Crystal record: MnNi3Ge2O8 (Pmc21)

The starting structure is that of Mg3FeSi2O8 (Pmc21), with Fe replaced by Mn, Mg replaced by Ni, and Si replaced by Ge.

VASP relaxed the atoms and the lattice in PBE+U, with PBE PAW potentials (O, Mn_pv, Ni_pv, Ge_d), a 520 eV cutoff, Gaussian smearing of 0.05 eV, U = 3.9 eV on Mn d, U = 6.2 eV on Ni d and 4×5×2 k-points along the computed cell's own vectors. r2SCAN was run once at that geometry, with no U, from the same starting spins. The spins are collinear and spin–orbit coupling is left out, so no moment has an orbital part. An atom's moment is the part within a sphere round it, so the atoms' moments needn't add up to the cell's. In a test, such moments on V to Ni lay typically 0.2 to 0.4 μB from measured ordered moments. In a test, a search of spin orders like the one below ended with antiparallel spins for three in four known antiferromagnets, and with parallel ones for seven in eight ferromagnets.

Computing times, on virtual CPUs of a shared Intel Xeon server
Method | k-points | Work | Runs | Total CPU time
PBE+U (VASP) | 4×5×2 | 1 cell of 28 atoms, relaxed | 6 | 7.8 h
r2SCAN (VASP) | 4×5×2 | 1 cell of 28 atoms, fixed geometry | 1 | 2.4 h
A total includes any relaxation, mostly from another method's geometry, and further runs for band edges, spin states, other properties or references, whose cells and meshes can differ.

The PBE+U formation energy is against the pure elements, each relaxed by the same method but with no U on Mn or Ni. It includes the fitted corrections of Wang et al. (2021) that the Materials Project uses: −0.687 eV for each O, −1.668 eV for each Mn and −2.541 eV for each Ni. In a test on known compounds, such values lay typically 0.05 eV per atom from measured enthalpies, and over 0.18 in one case of ten. It doesn't show whether the crystal is stable against other compounds.

Property | Method and value
Net spin moment of the 28-atom cell | PBE+U gives 0.00 μB, r2SCAN gives 0.00 μB
Formation energy | PBE+U gives −1.768 eV/atom
Volume | PBE+U gives 11.43 Å³ per atom

In PBE+U the state given has antiparallel spins that cancel, and a gap at the computed k-points. Its spins started with sizes of 5 μB on Mn and 3 μB on Ni. The crystal was first relaxed from a start with parallel spins, and two other patterns of signs were then tried at that geometry. The lower lay 15 meV per atom of Mn or Ni below the first state, so it was relaxed in its turn and is the one given. The first had parallel spins, with a net moment of 22.00 μB for this cell. An order that wasn't tried may lie lower. The relaxation kept the symmetry of the atoms and their starting spins. Any distortions of under 0.02 Å were then averaged out.

The crystal is orthorhombic (Pmc21). Its 28-atom cell in extended XYZ format, in Å:
28
Lattice="6.1145 0 0 0 4.9686 0 0 0 10.5301" pbc="T T T"
O 4.489 2.602 3.58
O 1.626 2.367 8.845
O 1.374 4.946 6.971
O 4.741 0.023 1.706
O 4.741 4.946 6.971
O 1.374 0.023 1.706
O 1.626 2.602 3.58
O 4.489 2.367 8.845
O 3.057 0.201 4.35
O 3.057 4.767 9.615
O 0 2.316 6.251
O 0 2.653 0.986
O 3.057 2.413 0.621
O 3.057 2.556 5.886
O 0 0.072 9.865
O 0 4.896 4.6
Mn 3.057 1.189 2.361
Mn 3.057 3.78 7.626
Ni 0 1.257 8.133
Ni 0 3.711 2.868
Ni 4.6 1.268 5.261
Ni 1.514 3.7 10.526
Ni 1.514 1.268 5.261
Ni 4.6 3.7 10.526
Ge 3.057 3.414 4.29
Ge 3.057 1.555 9.555
Ge 0 4.077 6.217
Ge 0 0.892 0.952

Spin moments in μB, in the same order of atoms:
PBE+U: 0.02 −0.02 0.04 −0.04 0.04 −0.04 0.02 −0.02 0.06 −0.06 0.07 −0.07 −0.04 0.04 −0.04 0.04 4.62 −4.62 1.80 −1.80 1.78 −1.78 1.78 −1.78 0.00 0.00 0.00 0.00
r2SCAN: 0.03 −0.03 0.06 −0.06 0.06 −0.06 0.03 −0.03 0.10 −0.10 0.11 −0.11 −0.07 0.07 −0.05 0.05 4.53 −4.53 1.68 −1.68 1.66 −1.66 1.66 −1.66 0.00 0.00 −0.01 0.01